Relaxed structures: AuInBr4

In AuInBr4, every In atom was replaced by Sc or Ga. Each began in the structure of AuInBr4, and the atoms and the lattice relaxed within its symmetry.

AuInBr4 (C2/m), unstable to distortion according to a learned potential, relaxed in LDA (SIESTA):
{"group": "C2/m", "cell": {"a": 12.098, "b": 3.927, "c": 6.931, "beta": 100.92}, "sites": [["Au", "2d", 0, 0.5, 0.5], ["Br", "4i", 0.1241, 0, 0.3582], ["Br", "4i", 0.1336, 0.5, 0.8951], ["In", "2a", 0, 0, 0]]}

AuScBr4 (C2/m), unstable to distortion according to a learned potential, relaxed in LDA (SIESTA):
{"group": "C2/m", "cell": {"a": 12.235, "b": 3.82, "c": 6.865, "beta": 97.84}, "sites": [["Au", "2d", 0, 0.5, 0.5], ["Br", "4i", 0.1209, 0, 0.3456], ["Br", "4i", 0.1311, 0.5, 0.902], ["Sc", "2a", 0, 0, 0]]}

AuGaBr4 (C2/m), unstable to distortion according to a learned potential, relaxed in LDA (SIESTA):
{"group": "C2/m", "cell": {"a": 12.37, "b": 3.752, "c": 6.859, "beta": 108.62}, "sites": [["Au", "2d", 0, 0.5, 0.5], ["Br", "4i", 0.1165, 0.5, 0.8747], ["Br", "4i", 0.1459, 0, 0.3268], ["Ga", "2a", 0, 0, 0]]}

AuGaBr4 (C2/m), held on the lattice of AuInBr4, relaxed in PBE+D3(BJ) (VASP):
{"group": "C2/m", "cell": {"a": 12.561, "b": 3.974, "c": 7.166, "beta": 99.41}, "sites": [["Au", "2d", 0, 0.5, 0.5], ["Br", "4i", 0.1064, 0, 0.3308], ["Br", "4i", 0.1241, 0.5, 0.9113], ["Ga", "2a", 0, 0, 0]]}

AuGaBr4 (C2/m), held on the lattice of AuInBr4, relaxed in LDA (SIESTA):
{"group": "C2/m", "cell": {"a": 12.098, "b": 3.927, "c": 6.934, "beta": 100.91}, "sites": [["Au", "2d", 0, 0.5, 0.5], ["Br", "4i", 0.1156, 0, 0.3378], ["Br", "4i", 0.1257, 0.5, 0.9046], ["Ga", "2a", 0, 0, 0]]}
